Crystal record: WVSi3C5 (P3m1)

WVSi3C5 was modelled from WTiSi3C5 (P3m1; itself made from SiC by substitution) by replacing Ti by V.

Method
r2SCAN: meta-GGA DFT (VASP), gave the structure
PBEsol: plane-wave DFT (VASP), relaxed for itself
RPA@r2SCAN: random-phase approximation (VASP), at the r2SCAN geometry
PET-OMat-S: machine-learned potential, relaxed for itself

Computing times, on virtual CPUs of a shared AMD EPYC server
Method | k-points | One run
r2SCAN (VASP) | 11×11×2 | not given
r2SCAN (GPAW) | 11×11×2 | 7.8 min on 2 CPUs
PBEsol (VASP) | 11×11×2 | not given
RPA@r2SCAN (VASP) | n/a | not given
PET-OMat-S | n/a | under 1 s on 1 CPU
PBEsol+DMFT (w2dynamics) | 14×14×4 | not given
One run is the wall time to compute the 10-atom cell from scratch, at fixed geometry with those k-points, plus any analysis of its bands, orbitals and charges, which differs between methods. The RPA's time for a cell covers about twenty starts of its program, on the primitive cell and several k-meshes, which count as one run. DMFT's k-points and times are for primitive cells, which can have fewer atoms, and one run covers its bands and all the iterations of its loop.

The formation energy's elemental references include diamond-cubic C. The RPA's numerical error is about 5 meV per atom in a crystal with a clear gap and 15 in one without, or at times three times that, so it doesn't resolve smaller differences. The density of states is a broadened average over interpolated bands, and can be 20% or more from the value at the Fermi level itself.

Structure
The crystal is trigonal (P3m1). Its primitive cell in POSCAR format:
WVSi3C5
1.0
3.094 0 0
-1.547 2.6795 0
0 0 13.3856
C Si V W
5 3 1 1
Direct
0 0 0.9356
0.6667 0.3333 0.3536
0.3333 0.6667 0.1657
0 0 0.5413
0.3333 0.6667 0.7486
0 0 0.3987
0 0 0.7907
0.6667 0.3333 0.21
0.3333 0.6667 0.5985
0.3333 0.6667 0.0073

Stability
At 0 K, PET-OMat-S finds no imaginary vibration in a supercell of 40 atoms.

Properties
Property | r2SCAN | PBEsol | RPA@r2SCAN | PET-OMat-S
Formation energy (eV/atom) | 0.017 | 0.107 | 0.108 | 0.098
Volume per atom (Å³) | 11.10 | 11.02 | n/a | 11.21
Bulk modulus (GPa) | n/a | n/a | n/a | 205
Density of states at E_F (states/eV per atom) | 0.28 | 0.33 | n/a | n/a

It has no band gap in r2SCAN, and the states at the Fermi level are mainly V d and W d. Dynamical mean-field theory (PBEsol+DMFT in w2dynamics; U = 4.9 eV and J = 0.64 eV on V d) describes the paramagnet at 600 K. Such results depend on U and J. The paramagnet is a Fermi liquid. It has a mass enhancement of 1.1 and no large unscreened d moment.